Mg7S3Te4 (Imm2)

This crystal was modelled from Zn7S3Te4 (Imm2; itself made from ZnTe by substitution) by replacing Zn by Mg.

Method
The geometry is from r2SCAN (500 eV cutoff) under symmetry constraints. Single-point runs followed with the hybrid HSE06. Values from PBEsol and the machine-learned potential MACE-MPA-0 follow a separate relaxation.

Computing times, on virtual CPUs of a shared AMD EPYC server
Method | k-points | One run
r2SCAN | 7×7×7 | 4.2 min on 2 CPUs
PBEsol | 7×7×7 | 3.1 min on 2 CPUs
r2SCAN+rVV10 | 7×7×7 | 2.6 min on 2 CPUs
HISS | 4×4×4 | 82 s on 6 CPUs
HSE06 | 4×4×4 | 71 s on 6 CPUs
MACE-MPA-0 | n/a | under 1 s on 1 CPU
One run is the wall time to compute the 14-atom cell from scratch, at fixed geometry with those k-points, plus any analysis of its bands, orbitals and charges, which differs between methods.

Spin-orbit coupling is left out of the properties listed below, though the crystal holds Te. The formation energy's elemental references include the S8 molecule.

Structure
The crystal is orthorhombic, Imm2 (No. 44), with a = 4.321 Å, b = 30.964 Å, c = 5.957 Å. Its sites are S 4d (0, 0.4392, 0.747), 2a (0, 0, 0.742); Mg 4d (0, 0.2118, 0.529), 4d (0, 0.3713, 0.532), 4d (0, 0.0602, 0.468), 2b (0, 1/2, 0.470); Te 4d (0, 0.2911, 0.746), 4d (0, 0.1323, 0.746).

Stability
At 0 K, r2SCAN finds no imaginary vibration at the zone centre.

Properties
Property | r2SCAN | HSE06 | PBEsol | MACE-MPA-0
Band gap (eV) | 2.33 | 2.57 | 1.64 | n/a
Formation energy (eV/atom) | −1.273 | n/a | −1.043 | −1.083
Volume per atom (Å³) | 28.46 | n/a | 28.11 | 29.33
Bulk modulus (GPa) | n/a | n/a | 42 | 43
Shear modulus (GPa) | n/a | n/a | 14 | 16
Debye temperature from elasticity (K) | n/a | n/a | 226 | 247
Highest TO phonon at Γ (cm⁻¹) | 361 | n/a | 355 | 344

In r2SCAN the gap is direct; the valence edge is mainly Te p.